AlSbSe3 (C2/m)

This crystal was built from AlAsSe3 (C2/m) by replacing As by Sb.

How was it computed?
The geometry is from rVV10 (our DFT code, 420 eV cutoff) under symmetry constraints. Values from the hybrid HSE06+D3(BJ) (our DFT code) and the machine-learned potential MACE-MPA-0+D3(BJ) follow a separate relaxation.

Computing times, on virtual CPUs of a shared Intel Xeon server
Method | k-points | One run
rVV10 (our DFT code) | 8×8×8 | 4 min on 4 CPUs
r2SCAN+D3(BJ) (our DFT code) | 8×8×8 | 1.7 min on 4 CPUs
HSE06+D3(BJ) (our DFT code) | 4×4×4 | 2.6 min on 2 CPUs
HSE06+D3(BJ) (VASP) | 4×4×4 | not given
MACE-MPA-0+D3(BJ) | n/a | under 1 s on 1 CPU
One run is the wall time to compute the 10-atom cell from scratch, at fixed geometry with those k-points, plus any analysis of its bands, orbitals and charges, which differs between methods. Semilocal runs correct the energies, forces and stresses of HSE06+D3(BJ) (our DFT code) for a coarse k-mesh, and a single run's time leaves them out.

Spin-orbit coupling is left out of the properties listed below, though the crystal holds Sb. HSE06+D3(BJ) (our DFT code): In tests on layered crystals, this functional made a layer's own lattice about 1% too small, and put the layers about 3% too close. The HSE06+D3(BJ) k-mesh is coarse, which can put its gap about 0.05 eV off. The geometry comes from the rVV10 functional, which tends to make lattice constants too large, by up to about 3%.

What does the calculation predict?
Property | rVV10 | HSE06+D3(BJ) | MACE-MPA-0+D3(BJ)
Band gap (eV) | 0.84 | 1.41 | n/a
Formation energy (eV/atom) | −0.426 | −0.510 | −0.484
Volume per atom (Å³) | 28.69 | 26.17 | 26.88
Bulk modulus (GPa) | 23 | n/a | 25

In rVV10 the gap is indirect; the valence edge is mainly Se p; the conduction edge is mainly Se p and Sb p.

What is known of its stability?
At 0 K, rVV10 finds no imaginary vibration at the zone centre.

Where are the atoms?
The crystal is monoclinic (C2/m). Its primitive cell in JSON:
{"lattice_angstrom": [[0.0, -3.678, 0.0], [-8.9289, 1.839, -0.5683], [-3.4528, 1.839, -8.9569]], "species": ["Al", "Al", "Sb", "Sb", "Se", "Se", "Se", "Se", "Se", "Se"], "fractional": [[0.8372, 0.0756, 0.5988], [0.1628, 0.9244, 0.4012], [0.5595, 0.3746, 0.7445], [0.4405, 0.6254, 0.2555], [0.85, 0.6448, 0.0552], [0.15, 0.3552, 0.9448], [0.7023, 0.796, 0.6086], [0.2977, 0.204, 0.3914], [0.5766, 0.9466, 0.2066], [0.4234, 0.0534, 0.7934]]}